Relaxed structures: AlB3N3P

In AlB3N3P, every Al atom was replaced by Ga or In. Each began in the structure of AlB3N3P, and the atoms and the lattice relaxed within its symmetry.

AlB3N3P (P3m1), unstable to distortion according to a learned potential, relaxed in r2SCAN+D3(BJ) (VASP):
{"group": "P3m1", "cell": {"a": 2.861, "c": 14.807}, "sites": [["Al", "1b", "1/3", "2/3", 0.1896], ["B", "1b", "1/3", "2/3", 0.6692], ["B", "1c", "2/3", "1/3", 0.439], ["B", "1c", "2/3", "1/3", 0.9392], ["N", "1a", 0, 0, 0.1884], ["N", "1a", 0, 0, 0.4388], ["N", "1a", 0, 0, 0.9391], ["P", "1a", 0, 0, 0.6966]]}

AlB3N3P (P3m1), unstable to distortion according to a learned potential, relaxed in PBE+D3(BJ) (VASP):
{"group": "P3m1", "cell": {"a": 2.868, "c": 14.693}, "sites": [["Al", "1b", "1/3", "2/3", 0.1901], ["B", "1b", "1/3", "2/3", 0.6684], ["B", "1c", "2/3", "1/3", 0.4395], ["B", "1c", "2/3", "1/3", 0.9386], ["N", "1a", 0, 0, 0.1875], ["N", "1a", 0, 0, 0.4393], ["N", "1a", 0, 0, 0.9385], ["P", "1a", 0, 0, 0.6982]]}

GaB3N3P (P3m1), unstable to distortion according to a learned potential, relaxed in r2SCAN+D3(BJ) (VASP):
{"group": "P3m1", "cell": {"a": 2.875, "c": 14.623}, "sites": [["B", "1b", "1/3", "2/3", 0.6725], ["B", "1c", "2/3", "1/3", 0.4405], ["B", "1c", "2/3", "1/3", 0.9388], ["Ga", "1b", "1/3", "2/3", 0.2014], ["N", "1a", 0, 0, 0.1717], ["N", "1a", 0, 0, 0.4395], ["N", "1a", 0, 0, 0.9379], ["P", "1a", 0, 0, 0.6977]]}

GaB3N3P (P3m1), unstable to distortion according to a learned potential, relaxed in PBE+D3(BJ) (VASP):
{"group": "P3m1", "cell": {"a": 2.875, "c": 14.532}, "sites": [["B", "1b", "1/3", "2/3", 0.6705], ["B", "1c", "2/3", "1/3", 0.4417], ["B", "1c", "2/3", "1/3", 0.9371], ["Ga", "1b", "1/3", "2/3", 0.2036], ["N", "1a", 0, 0, 0.1708], ["N", "1a", 0, 0, 0.4407], ["N", "1a", 0, 0, 0.9362], ["P", "1a", 0, 0, 0.6992]]}

InB3N3P (P3m1), unstable to distortion according to a learned potential, relaxed in r2SCAN+D3(BJ) (VASP):
{"group": "P3m1", "cell": {"a": 2.782, "c": 15.816}, "sites": [["B", "1b", "1/3", "2/3", 0.723], ["B", "1c", "2/3", "1/3", 0.4577], ["B", "1c", "2/3", "1/3", 0.9254], ["In", "1b", "1/3", "2/3", 0.2092], ["N", "1a", 0, 0, 0.1186], ["N", "1a", 0, 0, 0.4575], ["N", "1a", 0, 0, 0.9236], ["P", "1a", 0, 0, 0.6851]]}

InB3N3P (P3m1), unstable to distortion according to a learned potential, relaxed in PBE+D3(BJ) (VASP):
{"group": "P3m1", "cell": {"a": 2.746, "c": 15.479}, "sites": [["B", "1b", "1/3", "2/3", 0.7311], ["B", "1c", "2/3", "1/3", 0.4581], ["B", "1c", "2/3", "1/3", 0.9198], ["In", "1b", "1/3", "2/3", 0.2164], ["N", "1a", 0, 0, 0.1166], ["N", "1a", 0, 0, 0.4579], ["N", "1a", 0, 0, 0.9182], ["P", "1a", 0, 0, 0.682]]}

GaB3N3P (P3m1), held on the lattice of AlB3N3P, relaxed in r2SCAN+D3(BJ) (VASP):
{"group": "P3m1", "cell": {"a": 2.861, "c": 14.796}, "sites": [["B", "1b", "1/3", "2/3", 0.6716], ["B", "1c", "2/3", "1/3", 0.4409], ["B", "1c", "2/3", "1/3", 0.939], ["Ga", "1b", "1/3", "2/3", 0.2017], ["N", "1a", 0, 0, 0.1702], ["N", "1a", 0, 0, 0.44], ["N", "1a", 0, 0, 0.9381], ["P", "1a", 0, 0, 0.6986]]}

GaB3N3P (P3m1), held on the lattice of AlB3N3P, relaxed in PBE+D3(BJ) (VASP):
{"group": "P3m1", "cell": {"a": 2.868, "c": 14.696}, "sites": [["B", "1b", "1/3", "2/3", 0.6701], ["B", "1c", "2/3", "1/3", 0.4418], ["B", "1c", "2/3", "1/3", 0.937], ["Ga", "1b", "1/3", "2/3", 0.204], ["N", "1a", 0, 0, 0.1705], ["N", "1a", 0, 0, 0.4409], ["N", "1a", 0, 0, 0.9362], ["P", "1a", 0, 0, 0.6996]]}
